Relaxed structures: Ga3Al2Sb5

Films of Ga3Al2Sb5 with (11-20) faces were cut to different thicknesses. Each has the bulk's composition, and bare surfaces. Indices refer to the conventional cell of the ordered crystal (R3m). On the cubic axes of the simpler crystal in which Al and Ga aren't told apart, (11-20) is of the type {110}. The in-plane lattice was held at the bulk's, and all atoms relaxed.

The (11-20) surface of Ga3Al2Sb5 (R3m), 4.3 Å film, relaxed in PBEsol (VASP):
20
Lattice="17.8633 0.0001 0 -1.0557 7.447 0 0 0 15.1713" pbc="T T F"
Sb 16.631 1.292 6.191
Sb 9.288 2.806 6.22
Sb 1.944 4.267 6.217
Sb 12.443 5.748 6.219
Sb 5.065 7.268 6.183
Ga 14.352 0.553 7.299
Al 6.998 2.053 7.346
Al -0.349 3.525 7.344
Ga 10.146 5.055 7.314
Ga 2.788 6.528 7.293
Al 6.471 5.777 7.826
Al -0.877 7.248 7.828
Ga 10.674 1.332 7.858
Ga 3.316 2.805 7.878
Ga 13.825 4.277 7.872
Sb 2.472 0.544 8.954
Sb 12.971 2.025 8.952
Sb 5.593 3.545 8.988
Sb 16.104 5.015 8.981
Sb 8.761 6.53 8.952

The (11-20) surface of Ga3Al2Sb5 (R3m), 6.5 Å film, relaxed in PBEsol (VASP):
30
Lattice="17.8633 0.0001 0 -1.0557 7.447 0 0 0 17.3426" pbc="T T F"
Sb 16.823 1.086 6.222
Sb 9.508 2.573 6.24
Sb 2.149 4.061 6.245
Sb 12.638 5.561 6.25
Sb 5.269 7.044 6.222
Ga 10.148 5.036 6.944
Ga 14.343 0.576 6.958
Al 7.009 2.052 6.975
Al -0.353 3.538 6.977
Ga 2.79 6.525 6.951
Al 17.626 0.261 8.671
Sb 2.451 0.545 8.671
Ga 10.281 1.705 8.671
Sb 12.95 2.044 8.671
Ga 2.931 3.189 8.671
Sb 5.602 3.548 8.671
Ga 13.428 4.691 8.671
Sb 16.1 5.039 8.671
Al 6.07 6.216 8.671
Sb 8.758 6.501 8.671
Ga 14.343 0.576 10.385
Al 7.009 2.052 10.368
Al -0.353 3.538 10.366
Ga 10.148 5.036 10.398
Ga 2.79 6.525 10.392
Sb 16.823 1.086 11.121
Sb 9.508 2.573 11.103
Sb 2.149 4.061 11.097
Sb 12.638 5.561 11.093
Sb 5.269 7.044 11.12

The (11-20) surface of Ga3Al2Sb5 (R3m), 8.7 Å film, relaxed in PBEsol (VASP):
40
Lattice="17.8633 0.0001 0 -1.0557 7.447 0 0 0 19.5138" pbc="T T F"
Sb 16.812 1.098 6.163
Sb 9.505 2.58 6.216
Sb 2.153 4.064 6.221
Sb 12.641 5.56 6.218
Sb 5.259 7.058 6.159
Ga 2.842 6.475 7.048
Ga 14.394 0.52 7.055
Al 7.062 1.988 7.09
Al -0.292 3.472 7.09
Ga 10.203 4.986 7.052
Al 17.712 0.158 8.507
Ga 10.383 1.613 8.545
Ga 13.523 4.591 8.546
Al 6.157 6.117 8.505
Ga 3.022 3.098 8.553
Sb 2.509 0.485 8.742
Sb 8.817 6.446 8.744
Sb 13.015 1.979 8.754
Sb 5.657 3.487 8.763
Sb 16.161 4.974 8.756
Sb 16.689 1.25 10.758
Sb 9.344 2.722 10.77
Sb 1.981 4.209 10.772
Sb 12.487 5.702 10.759
Sb 5.129 7.21 10.751
Ga 14.051 0.868 10.968
Al 6.685 2.393 11.009
Al 17.184 3.881 11.007
Ga 9.855 5.336 10.968
Ga 2.495 6.821 10.96
Al 6.534 5.711 12.424
Al -0.82 7.195 12.424
Ga 10.731 1.262 12.462
Ga 3.37 2.752 12.466
Ga 13.866 4.243 12.459
Sb 2.681 0.34 13.293
Sb 13.169 1.837 13.296
Sb 8.977 6.304 13.298
Sb 5.787 3.334 13.355
Sb 16.284 4.822 13.351
